Relaxed structures: Cd2InVAs4

Biaxial strain was applied to Cd2InVAs4 in the (001) plane. Positive strain is tensile. The atoms and the rest of the lattice relaxed, so that the only stress is the imposed one.

Cd2InVAs4 (I-4), relaxed in r2SCAN:
{"group": "I-4", "cell": {"a": 6.03, "c": 11.583}, "sites": [["As", "8g", 0.2259, 0.2285, 0.6151], ["Cd", "2a", 0, 0, 0], ["Cd", "2c", 0, 0.5, 0.25], ["In", "2d", 0, 0.5, 0.75], ["V", "2b", 0, 0, 0.5]]}

Cd2InVAs4 (I-4), relaxed in HSE03:
{"group": "I-4", "cell": {"a": 6.048, "c": 11.562}, "sites": [["As", "8g", 0.2244, 0.2277, 0.6149], ["Cd", "2a", 0, 0, 0], ["Cd", "2c", 0, 0.5, 0.25], ["In", "2d", 0, 0.5, 0.75], ["V", "2b", 0, 0, 0.5]]}

Cd2InVAs4 (I-4), -0.75% biaxial strain in the (001) plane, relaxed in r2SCAN:
{"group": "I-4", "cell": {"a": 5.985, "c": 11.705}, "sites": [["As", "8g", 0.2261, 0.2284, 0.6153], ["Cd", "2a", 0, 0, 0], ["Cd", "2c", 0, 0.5, 0.25], ["In", "2d", 0, 0.5, 0.75], ["V", "2b", 0, 0, 0.5]]}

Cd2InVAs4 (I-4), -0.75% biaxial strain in the (001) plane, relaxed in PBEsol:
{"group": "I-4", "cell": {"a": 5.937, "c": 11.665}, "sites": [["As", "8g", 0.2281, 0.7718, 0.3851], ["Cd", "2a", 0, 0, 0], ["Cd", "2c", 0, 0.5, 0.25], ["In", "2d", 0, 0.5, 0.75], ["V", "2b", 0, 0, 0.5]]}

Cd2InVAs4 (I-4), -0.75% biaxial strain in the (001) plane, relaxed in HSE03:
{"group": "I-4", "cell": {"a": 6.003, "c": 11.683}, "sites": [["As", "8g", 0.2246, 0.2276, 0.6151], ["Cd", "2a", 0, 0, 0], ["Cd", "2c", 0, 0.5, 0.25], ["In", "2d", 0, 0.5, 0.75], ["V", "2b", 0, 0, 0.5]]}

Cd2InVAs4 (I-4), -0.75% biaxial strain in the (001) plane, relaxed in HSE06:
{"group": "I-4", "cell": {"a": 5.996, "c": 11.664}, "sites": [["As", "8g", 0.2245, 0.2277, 0.6151], ["Cd", "2a", 0, 0, 0], ["Cd", "2c", 0, 0.5, 0.25], ["In", "2d", 0, 0.5, 0.75], ["V", "2b", 0, 0, 0.5]]}

Cd2InVAs4 (I-4), +0.75% biaxial strain in the (001) plane, relaxed in r2SCAN:
{"group": "I-4", "cell": {"a": 6.076, "c": 11.459}, "sites": [["As", "8g", 0.2257, 0.2285, 0.6149], ["Cd", "2a", 0, 0, 0], ["Cd", "2c", 0, 0.5, 0.25], ["In", "2d", 0, 0.5, 0.75], ["V", "2b", 0, 0, 0.5]]}

Cd2InVAs4 (I-4), +0.75% biaxial strain in the (001) plane, relaxed in PBEsol:
{"group": "I-4", "cell": {"a": 6.027, "c": 11.405}, "sites": [["As", "8g", 0.2281, 0.2284, 0.6144], ["Cd", "2a", 0, 0, 0], ["Cd", "2c", 0, 0.5, 0.25], ["In", "2d", 0, 0.5, 0.75], ["V", "2b", 0, 0, 0.5]]}

Cd2InVAs4 (I-4), +0.75% biaxial strain in the (001) plane, relaxed in HSE03:
{"group": "I-4", "cell": {"a": 6.094, "c": 11.442}, "sites": [["As", "8g", 0.2242, 0.2278, 0.6147], ["Cd", "2a", 0, 0, 0], ["Cd", "2c", 0, 0.5, 0.25], ["In", "2d", 0, 0.5, 0.75], ["V", "2b", 0, 0, 0.5]]}

Cd2InVAs4 (I-4), +0.75% biaxial strain in the (001) plane, relaxed in HSE06:
{"group": "I-4", "cell": {"a": 6.087, "c": 11.423}, "sites": [["As", "8g", 0.2241, 0.2278, 0.6147], ["Cd", "2a", 0, 0, 0], ["Cd", "2c", 0, 0.5, 0.25], ["In", "2d", 0, 0.5, 0.75], ["V", "2b", 0, 0, 0.5]]}

Cd2InVAs4 (I-4), +1.5% biaxial strain in the (001) plane, relaxed in r2SCAN:
{"group": "I-4", "cell": {"a": 6.121, "c": 11.337}, "sites": [["As", "8g", 0.2255, 0.2285, 0.6147], ["Cd", "2a", 0, 0, 0], ["Cd", "2c", 0, 0.5, 0.25], ["In", "2d", 0, 0.5, 0.75], ["V", "2b", 0, 0, 0.5]]}

Cd2InVAs4 (I-4), +1.5% biaxial strain in the (001) plane, relaxed in PBEsol:
{"group": "I-4", "cell": {"a": 6.072, "c": 11.278}, "sites": [["As", "8g", 0.2279, 0.2284, 0.6141], ["Cd", "2a", 0, 0, 0], ["Cd", "2c", 0, 0.5, 0.25], ["In", "2d", 0, 0.5, 0.75], ["V", "2b", 0, 0, 0.5]]}

Cd2InVAs4 (I-4), +1.5% biaxial strain in the (001) plane, relaxed in HSE03:
{"group": "I-4", "cell": {"a": 6.139, "c": 11.322}, "sites": [["As", "8g", 0.224, 0.2278, 0.6145], ["Cd", "2a", 0, 0, 0], ["Cd", "2c", 0, 0.5, 0.25], ["In", "2d", 0, 0.5, 0.75], ["V", "2b", 0, 0, 0.5]]}

Cd2InVAs4 (I-4), +1.5% biaxial strain in the (001) plane, relaxed in HSE06:
{"group": "I-4", "cell": {"a": 6.132, "c": 11.303}, "sites": [["As", "8g", 0.2239, 0.2279, 0.6145], ["Cd", "2a", 0, 0, 0], ["Cd", "2c", 0, 0.5, 0.25], ["In", "2d", 0, 0.5, 0.75], ["V", "2b", 0, 0, 0.5]]}

Cd2InVAs4 (I-4), +1.5% biaxial strain in the (001) plane, other dimensions held, relaxed in r2SCAN:
{"group": "I-4", "cell": {"a": 6.121, "c": 11.581}, "sites": [["As", "8g", 0.2247, 0.228, 0.6148], ["Cd", "2a", 0, 0, 0], ["Cd", "2c", 0, 0.5, 0.25], ["In", "2d", 0, 0.5, 0.75], ["V", "2b", 0, 0, 0.5]]}

Cd2InVAs4 (I-4), +1.5% biaxial strain in the (001) plane, other dimensions held, relaxed in PBEsol:
{"group": "I-4", "cell": {"a": 6.072, "c": 11.534}, "sites": [["As", "8g", 0.227, 0.2278, 0.6142], ["Cd", "2a", 0, 0, 0], ["Cd", "2c", 0, 0.5, 0.25], ["In", "2d", 0, 0.5, 0.75], ["V", "2b", 0, 0, 0.5]]}

Cd2InVAs4 (I-4), +1.5% biaxial strain in the (001) plane, other dimensions held, relaxed in HSE03:
{"group": "I-4", "cell": {"a": 6.139, "c": 11.563}, "sites": [["As", "8g", 0.2231, 0.2272, 0.6145], ["Cd", "2a", 0, 0, 0], ["Cd", "2c", 0, 0.5, 0.25], ["In", "2d", 0, 0.5, 0.75], ["V", "2b", 0, 0, 0.5]]}

Cd2InVAs4 (I-4), +1.5% biaxial strain in the (001) plane, other dimensions held, relaxed in HSE06:
{"group": "I-4", "cell": {"a": 6.132, "c": 11.544}, "sites": [["As", "8g", 0.223, 0.2273, 0.6146], ["Cd", "2a", 0, 0, 0], ["Cd", "2c", 0, 0.5, 0.25], ["In", "2d", 0, 0.5, 0.75], ["V", "2b", 0, 0, 0.5]]}
